Relaxed structures: Hf2ZrTiO8

In Hf2ZrTiO8, every Ti atom was replaced by Si, Ge, Nb or Sn. Each began in the structure of Hf2ZrTiO8, and the atoms and the lattice relaxed within its symmetry.

Hf2ZrGeO8 (P-4m2), unstable to distortion according to a learned potential, relaxed in PBEsol (VASP):
{"group": "P-4m2", "cell": {"a": 3.505, "c": 10.466}, "sites": [["Ge", "1a", 0, 0, 0], ["Hf", "2f", 0.5, 0.5, 0.2484], ["O", "2g", 0, 0.5, 0.0848], ["O", "2g", 0, 0.5, 0.3437], ["O", "2g", 0, 0.5, 0.5981], ["O", "2g", 0, 0.5, 0.8449], ["Zr", "1d", 0, 0, 0.5]]}
